Relaxed structures: KOsF6

In KOsF6, every Os atom was replaced by Fe or Ru. Each began in the structure of KOsF6, and the atoms and the lattice relaxed within its symmetry.

KOsF6 (R-3), spin-polarized, relaxed in PBEsol (GPAW):
{"group": "R-3", "cell": {"a": 7.5, "c": 7.397}, "sites": [["F", "18f", 0.0711, 0.2279, 0.6515], ["K", "3a", 0, 0, 0], ["Os", "3b", 0, 0, 0.5]]}

KOsF6 (R-3), spin-polarized, relaxed in LDA (VASP):
{"group": "R-3", "cell": {"a": 7.175, "c": 7.093}, "sites": [["F", "18f", 0.0588, 0.2343, 0.6597], ["K", "3a", 0, 0, 0], ["Os", "3b", 0, 0, 0.5]]}

KFeF6 (R-3), spin-polarized, relaxed in r2SCAN (VASP):
{"group": "R-3", "cell": {"a": 7.247, "c": 7.054}, "sites": [["F", "18f", 0.0639, 0.2209, 0.6461], ["Fe", "3b", 0, 0, 0.5], ["K", "3a", 0, 0, 0]]}

KRuF6 (R-3), spin-polarized, relaxed in LDA (VASP):
{"group": "R-3", "cell": {"a": 7.141, "c": 7.028}, "sites": [["F", "18f", 0.0601, 0.2329, 0.6573], ["K", "3a", 0, 0, 0], ["Ru", "3b", 0, 0, 0.5]]}

KRuF6 (R-3), spin-polarized, relaxed in r2SCAN (VASP):
{"group": "R-3", "cell": {"a": 7.37, "c": 7.272}, "sites": [["F", "18f", 0.0622, 0.2286, 0.6528], ["K", "3a", 0, 0, 0], ["Ru", "3b", 0, 0, 0.5]]}

KFeF6 (R-3), held on the lattice of KOsF6, spin-polarized, relaxed in PBEsol (GPAW):
{"group": "R-3", "cell": {"a": 7.501, "c": 7.393}, "sites": [["F", "18f", 0.1063, 0.2211, 0.6406], ["Fe", "3b", 0, 0, 0.5], ["K", "3a", 0, 0, 0]]}

KFeF6 (R-3), held on the lattice of KOsF6, spin-polarized, relaxed in r2SCAN (VASP):
{"group": "R-3", "cell": {"a": 7.394, "c": 7.323}, "sites": [["F", "18f", 0.1105, 0.5551, 0.3077], ["Fe", "3b", 0, 0, 0.5], ["K", "3a", 0, 0, 0]]}
